Relaxed structures: TiS2

The amount of Br in TiS2 was varied, by putting it in place of one S atom in cells of 27, 12 and 6 atoms. In each cell the atoms and the lattice relaxed.

TiS2 (P-3m1), relaxed in HSE06+D3(BJ) (our DFT code):
{"group": "P-3m1", "cell": {"a": 3.371, "c": 5.548}, "sites": [["S", "2d", "1/3", "2/3", 0.7487], ["Ti", "1a", 0, 0, 0]]}

Br substituting for S in TiS2 (P-3m1), 5.56% Br, relaxed in r2SCAN+D3(BJ) (our DFT code):
{"group": "R3m", "cell": {"a": 10.239, "c": 17.321}, "sites": [["Br", "3a", 0, 0, 0.9802], ["S", "3a", 0, 0, 0.3044], ["S", "3a", 0, 0, 0.636], ["S", "9b", 0.2194, 0.1097, 0.1405], ["S", "9b", 0.2198, 0.1099, 0.8088], ["S", "9b", 0.2218, 0.4436, 0.1403], ["S", "18c", 0.0001, 0.3334, 0.9699], ["Ti", "9b", 0.097, 0.5485, 0.5513], ["Ti", "9b", 0.1088, 0.5544, 0.8919], ["Ti", "9b", 0.1103, 0.2206, 0.5538]]}

Br substituting for S in TiS2 (P-3m1), 5.56% Br, relaxed in rVV10 (our DFT code):
{"group": "R3m", "cell": {"a": 10.362, "c": 17.391}, "sites": [["Br", "3a", 0, 0, 0.981], ["S", "3a", 0, 0, 0.3053], ["S", "3a", 0, 0, 0.6366], ["S", "9b", 0.219, 0.1095, 0.14], ["S", "9b", 0.2198, 0.1099, 0.8082], ["S", "9b", 0.2218, 0.4436, 0.1396], ["S", "18c", 0, 0.3334, 0.3039], ["Ti", "9b", 0.0961, 0.548, 0.5507], ["Ti", "9b", 0.1083, 0.5542, 0.8927], ["Ti", "9b", 0.1101, 0.2202, 0.5535]]}

Br substituting for S in TiS2 (P-3m1), 5.56% Br, relaxed in r2SCAN+rVV10 (our DFT code):
{"group": "R3m", "cell": {"a": 10.258, "c": 17.451}, "sites": [["Br", "3a", 0, 0, 0.9797], ["S", "3a", 0, 0, 0.3039], ["S", "3a", 0, 0, 0.6354], ["S", "9b", 0.2193, 0.1097, 0.141], ["S", "9b", 0.2198, 0.1099, 0.8094], ["S", "9b", 0.2218, 0.4436, 0.1408], ["S", "18c", 0.0001, 0.3334, 0.9694], ["Ti", "9b", 0.0969, 0.5485, 0.5514], ["Ti", "9b", 0.1089, 0.5544, 0.8919], ["Ti", "9b", 0.1103, 0.2206, 0.5538]]}

Br substituting for S in TiS2 (P-3m1), 12.5% Br, relaxed in r2SCAN+D3(BJ) (our DFT code):
12
Lattice="-3.4192 -0.0186 -5.8466 3.4192 -0.0186 -5.8466 -3.4192 -5.9216 -0.0198" pbc="T T T"
S -5.129 -4.971 -7.264
S -1.71 -4.939 -7.333
S -3.393 -1.981 -7.244
S -0.026 -1.981 -7.244
Ti -3.35 -5.898 -5.906
Ti -0.07 -5.898 -5.906
Ti -1.71 -3.061 -5.88
S -3.415 -3.977 -4.467
S -0.004 -3.977 -4.467
S 1.71 -1.001 -4.466
Br -1.71 -1.012 -4.226
Ti -1.71 -2.96 -0.049

Br substituting for S in TiS2 (P-3m1), 12.5% Br, relaxed in rVV10 (our DFT code):
12
Lattice="-3.4607 -0.0217 -5.868 3.4607 -0.0217 -5.868 -3.4607 -5.9941 -0.0228" pbc="T T T"
S -1.73 -5.001 -7.376
S -5.191 -5.035 -7.304
S -3.431 -2.007 -7.28
S -0.029 -2.007 -7.28
Ti -3.385 -5.97 -5.932
Ti -0.075 -5.97 -5.932
Ti -1.73 -3.107 -5.902
S -3.457 -4.03 -4.475
S -0.003 -4.03 -4.475
S 1.73 -1.017 -4.473
Br -1.73 -1.028 -4.22
Ti -1.73 -2.997 -0.06

Br substituting for S in TiS2 (P-3m1), 12.5% Br, relaxed in r2SCAN+rVV10 (our DFT code):
12
Lattice="-3.4256 -0.0206 -5.8828 3.4256 -0.0206 -5.8828 -3.4256 -5.9307 -0.0219" pbc="T T T"
S -1.713 -4.95 -7.372
S -5.138 -4.98 -7.303
S -3.399 -1.985 -7.283
S -0.026 -1.985 -7.283
Ti -3.356 -5.909 -5.944
Ti -0.07 -5.909 -5.944
Ti -1.713 -3.068 -5.917
S -3.421 -3.985 -4.503
S -0.005 -3.985 -4.503
S 1.713 -1.003 -4.501
Br -1.713 -1.015 -4.259
Ti -1.713 -2.965 -0.05

Br substituting for S in TiS2 (P-3m1), 12.5% Br, relaxed in HSE06+D3(BJ) (our DFT code):
12
Lattice="-3.3554 -0.0084 -5.652 3.3554 -0.0084 -5.652 -3.3554 -5.8193 -0.0091" pbc="T T T"
S -5.033 -4.872 -7.074
S -1.678 -4.841 -7.129
S -3.332 -1.945 -7.052
S -0.023 -1.945 -7.052
Ti -3.298 -5.791 -5.702
Ti -0.057 -5.791 -5.702
Ti -1.678 -2.991 -5.678
S -3.346 -3.897 -4.256
S -0.009 -3.897 -4.256
S 1.678 -0.971 -4.258
Br -1.678 -0.98 -4.046
Ti -1.678 -2.906 -0.028

Br substituting for S in TiS2 (P-3m1), 25% Br, relaxed in r2SCAN+D3(BJ) (our DFT code):
6
Lattice="1.7154 -2.9711 0 1.7154 2.9711 0 0 0 11.7832" pbc="T T T"
Br 1.715 -0.99 1.522
S 1.715 0.99 4.563
Ti 0 0 5.971
S 1.715 -0.99 7.362
S 1.715 0.99 10.247
Ti 0 0 11.576

Br substituting for S in TiS2 (P-3m1), 25% Br, relaxed in rVV10 (our DFT code):
6
Lattice="1.7373 -3.0091 0 1.7373 3.0091 0 0 0 11.828" pbc="T T T"
Br 1.737 -1.003 1.551
S 1.737 1.003 4.567
Ti 0 0 5.99
S 1.737 -1.003 7.396
S 1.737 1.003 10.277
Ti 0 0 11.616

Br substituting for S in TiS2 (P-3m1), 25% Br, relaxed in LDA (GPAW):
6
Lattice="1.6725 -2.8968 0 1.6725 2.8968 0 0 0 11.3432" pbc="T T T"
Br 1.672 -0.966 1.513
S 1.672 0.966 4.337
Ti 0 0 5.757
S 1.672 -0.966 7.166
S 1.672 0.966 9.782
Ti 0 0 11.146

Br substituting for S in TiS2 (P-3m1), 25% Br, relaxed in r2SCAN+rVV10 (our DFT code):
6
Lattice="1.7175 -2.9748 0 1.7175 2.9748 0 0 0 11.8426" pbc="T T T"
Br 1.717 -0.992 1.529
S 1.717 0.992 4.586
Ti 0 0 5.997
S 1.717 -0.992 7.39
S 1.717 0.992 10.307
Ti 0 0 11.642
